BaCaF4 (I41/amd)

BaCaF4 was modelled from SrZnF4 (I41/a) by replacing Zn by Ca, then replacing Sr by Ba.

HSE06: hybrid DFT (our DFT code), gave the structure
r2SCAN: meta-GGA DFT (our DFT code), relaxed for itself
r2SCAN+rVV10+SOC: meta-GGA DFT (our DFT code), relaxed for itself
PET-MAD-S 1.6: machine-learned potential, relaxed for itself

Computing times, on virtual CPUs of a shared AMD EPYC server
Method | k-points | One run
HSE06 (our DFT code) | 7×7×7 | 43 s on 8 CPUs
r2SCAN (our DFT code) | 7×7×7 | 77 s on 1 CPU
r2SCAN+rVV10+SOC (our DFT code) | 7×7×7 | 80 s on 2 CPUs
r2SCANh (our DFT code) | 3×3×3 | 52 s on 1 CPU
HSE06+BSE (VASP) | 4×4×4 | not given
PET-MAD-S 1.6 | n/a | under 1 s on 1 CPU
One run is the wall time to compute the 12-atom cell from scratch, at fixed geometry with those k-points, plus any analysis of its bands, orbitals and charges, which differs between methods. Semilocal runs correct the energies, forces and stresses of r2SCANh (our DFT code) for a coarse k-mesh, and a single run's time leaves them out. The time of a method with +BSE in its name includes its semilocal bands and screening, but not the run whose gap it borrows.

The crystal is tetragonal (I41/amd). Its primitive cell in extended XYZ format, in Å:
12
Lattice="-2.9471 2.9471 5.7542 2.9471 -2.9471 5.7542 2.9471 2.9471 -5.7542" pbc="T T T"
F 1.474 1.638 -1.439
F 1.474 4.256 -1.439
F 1.309 1.474 7.193
F -1.309 1.474 7.193
F 1.474 1.309 4.316
F 1.474 -1.309 4.316
F 1.638 1.474 1.439
F 4.256 1.474 1.439
Ca 2.947 0 2.877
Ca 0 0 5.754
Ba 0 2.947 2.877
Ba 0 0 0

Ba has 8 F at 2.63 Å; Ca has 8 F at 2.44 Å.

Property | HSE06 | r2SCAN | r2SCAN+rVV10+SOC | PET-MAD-S 1.6
Band gap (eV) | 8.71 | 7.38 | 7.27 | n/a
Formation energy (eV/atom) | −4.009 | −4.159 | −4.202 | −4.190
Volume per atom (Å³) | 16.66 | 16.47 | 16.24 | 16.48
Bulk modulus (GPa) | n/a | n/a | n/a | 71
Harmonic-mean electron mass (m_e) | n/a | 0.534 | 0.533 | n/a
Shear modulus (GPa) | n/a | n/a | n/a | 23

In HSE06 the gap is indirect. Excitons were added by the Bethe-Salpeter equation (HSE06+BSE, in VASP), on PBEsol bands moved rigidly to the gap of HSE06. In tests, such excitons' binding energies lay up to 35% above those of published calculations. The ions are held still. In a polar crystal their screening weakens the real binding, at times severalfold if it is well under 1 eV. The equation's k-mesh and limited bands can put its refractive index 5% off, or 10% near the absorption edge. HSE06's gap is often 1 to 3 eV too narrow in a wide-gap crystal, and about 1 eV in a thin film, which puts the excitons too low by as much, and an index up to 15% too high. In HSE06+BSE, the lowest direct exciton's binding energy is 1.16 eV, the lowest bright exciton's energy is 7.74 eV and the mean refractive index at 589 nm is 1.56. The binding energy counts from the smallest direct gap, and that exciton is dark or weak.

At 0 K, HSE06 finds no imaginary vibration at the zone centre.